Relaxed structures: Hf4C3N

In Hf4C3N, one Hf atom in 16 (next to 4 C and 2 N) was replaced by Ti or Sn. All runs used one cell of 32 atoms, in which the atoms and the lattice relaxed.

Ti substituting for Hf (next to 4 C and 2 N) in Hf4C3N (Pm-3m), 1 in 16, relaxed in PBEsol (VASP):
{"group": "I4/mmm", "cell": {"a": 9.117, "c": 9.14}, "sites": [["C", "8f", 0.25, 0.25, 0.25], ["C", "8i", 0, 0.2461, 0], ["C", "8j", 0, 0.2503, 0.5], ["Hf", "2b", 0, 0, 0.5], ["Hf", "4c", 0, 0.5, 0], ["Hf", "8h", 0.249, 0.249, 0], ["Hf", "16n", 0, 0.2486, 0.2492], ["N", "4d", 0, 0.5, 0.25], ["N", "4e", 0, 0, 0.2489], ["Ti", "2a", 0, 0, 0]]}

Sn substituting for Hf (next to 4 C and 2 N) in Hf4C3N (Pm-3m), 1 in 16, relaxed in PBEsol (VASP):
{"group": "I4/mmm", "cell": {"a": 9.158, "c": 9.2}, "sites": [["C", "8f", 0.25, 0.25, 0.25], ["C", "8i", 0, 0.2522, 0], ["C", "8j", 0, 0.2499, 0.5], ["Hf", "2b", 0, 0, 0.5], ["Hf", "4c", 0, 0.5, 0], ["Hf", "8h", 0.25, 0.25, 0.5], ["Hf", "16n", 0, 0.2506, 0.2516], ["N", "4d", 0, 0.5, 0.25], ["N", "4e", 0, 0, 0.2556], ["Sn", "2a", 0, 0, 0]]}
